Relaxed structures: In2GaAs3

Biaxial strain was applied to In2GaAs3 in the (001) plane. Positive strain is tensile. The atoms and the rest of the lattice relaxed, so that the only stress is the imposed one.

In2GaAs3 (I-4m2), relaxed in revTPSS (VASP):
{"group": "I-4m2", "cell": {"a": 4.219, "c": 17.969}, "sites": [["As", "2d", 0, 0.5, 0.75], ["As", "4f", 0, 0.5, 0.0746], ["Ga", "2a", 0, 0, 0], ["In", "4e", 0, 0, 0.3374]]}

In2GaAs3 (I-4m2), relaxed in PBE+D3 (SIESTA):
{"group": "I-4m2", "cell": {"a": 4.263, "c": 18.127}, "sites": [["As", "2d", 0, 0.5, 0.75], ["As", "4f", 0, 0.5, 0.0754], ["Ga", "2a", 0, 0, 0], ["In", "4e", 0, 0, 0.3371]]}

In2GaAs3 (I-4m2), -3% biaxial strain in the (001) plane, relaxed in PBEsol (VASP):
{"group": "I-4m2", "cell": {"a": 4.078, "c": 18.43}, "sites": [["As", "2d", 0, 0.5, 0.75], ["As", "4f", 0, 0.5, 0.075], ["Ga", "2a", 0, 0, 0], ["In", "4e", 0, 0, 0.3372]]}

In2GaAs3 (I-4m2), -3% biaxial strain in the (001) plane, relaxed in PBE+D3 (SIESTA):
{"group": "I-4m2", "cell": {"a": 4.135, "c": 18.679}, "sites": [["As", "2d", 0, 0.5, 0.75], ["As", "4f", 0, 0.5, 0.0753], ["Ga", "2a", 0, 0, 0], ["In", "4e", 0, 0, 0.3371]]}

In2GaAs3 (I-4m2), -1.5% biaxial strain in the (001) plane, relaxed in PBEsol (VASP):
{"group": "I-4m2", "cell": {"a": 4.141, "c": 18.16}, "sites": [["As", "2d", 0, 0.5, 0.75], ["As", "4f", 0, 0.5, 0.075], ["Ga", "2a", 0, 0, 0], ["In", "4e", 0, 0, 0.3372]]}

In2GaAs3 (I-4m2), -1.5% biaxial strain in the (001) plane, relaxed in PBE+D3 (SIESTA):
{"group": "I-4m2", "cell": {"a": 4.199, "c": 18.406}, "sites": [["As", "2d", 0, 0.5, 0.75], ["As", "4f", 0, 0.5, 0.0754], ["Ga", "2a", 0, 0, 0], ["In", "4e", 0, 0, 0.3371]]}

In2GaAs3 (I-4m2), +1.5% biaxial strain in the (001) plane, relaxed in PBEsol (VASP):
{"group": "I-4m2", "cell": {"a": 4.267, "c": 17.591}, "sites": [["As", "2d", 0, 0.5, 0.75], ["As", "4f", 0, 0.5, 0.075], ["Ga", "2a", 0, 0, 0], ["In", "4e", 0, 0, 0.3372]]}

In2GaAs3 (I-4m2), +1.5% biaxial strain in the (001) plane, relaxed in PBE+D3 (SIESTA):
{"group": "I-4m2", "cell": {"a": 4.327, "c": 17.83}, "sites": [["As", "2d", 0, 0.5, 0.75], ["As", "4f", 0, 0.5, 0.0754], ["Ga", "2a", 0, 0, 0], ["In", "4e", 0, 0, 0.3371]]}

In2GaAs3 (I-4m2), +3% biaxial strain in the (001) plane, relaxed in PBEsol (VASP):
{"group": "I-4m2", "cell": {"a": 4.33, "c": 17.295}, "sites": [["As", "2d", 0, 0.5, 0.75], ["As", "4f", 0, 0.5, 0.075], ["Ga", "2a", 0, 0, 0], ["In", "4e", 0, 0, 0.3373]]}

In2GaAs3 (I-4m2), +3% biaxial strain in the (001) plane, relaxed in PBE (GPAW):
{"group": "I-4m2", "cell": {"a": 4.399, "c": 17.586}, "sites": [["As", "2d", 0, 0.5, 0.75], ["As", "4f", 0, 0.5, 0.0757], ["Ga", "2a", 0, 0, 0], ["In", "4e", 0, 0, 0.337]]}

In2GaAs3 (I-4m2), +3% biaxial strain in the (001) plane, relaxed in revTPSS (VASP):
{"group": "I-4m2", "cell": {"a": 4.345, "c": 17.365}, "sites": [["As", "2d", 0, 0.5, 0.75], ["As", "4f", 0, 0.5, 0.0746], ["Ga", "2a", 0, 0, 0], ["In", "4e", 0, 0, 0.3375]]}

In2GaAs3 (I-4m2), +3% biaxial strain in the (001) plane, relaxed in PBE+D3 (SIESTA):
{"group": "I-4m2", "cell": {"a": 4.391, "c": 17.534}, "sites": [["As", "2d", 0, 0.5, 0.75], ["As", "4f", 0, 0.5, 0.0753], ["Ga", "2a", 0, 0, 0], ["In", "4e", 0, 0, 0.3372]]}

In2GaAs3 (I-4m2), +3% biaxial strain in the (001) plane, other dimensions held, relaxed in PBEsol (VASP):
{"group": "I-4m2", "cell": {"a": 4.33, "c": 17.884}, "sites": [["As", "2d", 0, 0.5, 0.75], ["As", "4f", 0, 0.5, 0.0753], ["Ga", "2a", 0, 0, 0], ["In", "4e", 0, 0, 0.3371]]}

In2GaAs3 (I-4m2), +3% biaxial strain in the (001) plane, other dimensions held, relaxed in PBE+D3 (SIESTA):
{"group": "I-4m2", "cell": {"a": 4.391, "c": 18.128}, "sites": [["As", "2d", 0, 0.5, 0.75], ["As", "4f", 0, 0.5, 0.0757], ["Ga", "2a", 0, 0, 0], ["In", "4e", 0, 0, 0.337]]}
